Crystal record: Ca2Co3Si4 (Ibam)

The starting structure is that of Ba2Cu3P4 (Ibam), with Cu replaced by Co, Ba replaced by Ca, and P replaced by Si.

Method
VASP relaxed the atoms and the lattice in PBE, with PBE PAW potentials (Si, Ca_pv, Co), a 520 eV cutoff, Gaussian smearing of 0.1 eV and 5×5×5 k-points along the computed cell's own vectors. The spins are collinear and spin–orbit coupling is left out, so no moment has an orbital part. An atom's moment is the part within a sphere round it, so the atoms' moments needn't add up to the cell's.

Computing times, on virtual CPUs of a shared server
Method | k-points | Work | Runs | Total CPU time
PBE (VASP) | 5×5×5 | 1 cell of 18 atoms, relaxed | 12 | 7.9 h
A total includes any relaxation, mostly from another method's geometry, and further runs for band edges, spin states, other properties or references, whose cells and meshes can differ.

The atoms moved far, or the cell changed much in shape, as it relaxed. So its bonds may not be those of the starting structure. The PBE formation energy is against the pure elements, each relaxed by the same method, and has no fitted corrections. In a test on known compounds, such values lay typically 0.05 eV per atom from measured enthalpies, and over 0.18 in one case of ten. It doesn't show whether the crystal is stable against other compounds.

Results
Property | Method and value
Net spin moment of the 18-atom cell | PBE gives 0.00 μB
Formation energy | PBE gives −0.507 eV/atom
Volume | PBE gives 16.24 Å³ per atom

In PBE the state given has no atom with a moment of 0.1 μB or more, and no gap or one of under 0.1 eV. Its spins started with sizes of 2.5 μB on Co. The crystal was first relaxed from a start with parallel spins, and two other patterns of signs were then tried at that geometry. Both ended with much the same moments as the first. An order that wasn't tried may lie lower. The relaxation kept the symmetry of the atoms and their starting spins. Any distortions of under 0.02 Å were then averaged out.

Structure
The crystal is orthorhombic (Ibam). Its 18-atom cell in extended XYZ format, in Å:
18
Lattice="-4.8561 5.5647 2.7044 4.8561 -5.5647 2.7044 4.8561 5.5647 -2.7044" pbc="T T T"
Si -1.173 4.222 2.704
Si 6.029 1.343 0
Si 3.683 1.343 2.704
Si 1.173 4.222 0
Si 0.659 1.134 2.704
Si 4.197 4.43 0
Si 4.197 -4.43 2.704
Si 0.659 9.995 0
Ca 2.411 1.433 0
Ca 2.445 4.132 2.704
Ca 2.411 -1.433 2.704
Ca 2.445 6.997 0
Co 4.856 0 1.352
Co 0 5.565 1.352
Co 0 8.296 1.352
Co 0 2.834 1.352
Co 4.856 2.731 1.352
Co 4.856 -2.731 1.352

Spin moments in μB, in the same order of atoms:
PBE: 0.00 0.00 0.00 0.00 0.00 0.00 0.00 0.00 0.00 0.00 0.00 0.00 0.00 0.00 0.00 0.00 0.00 0.00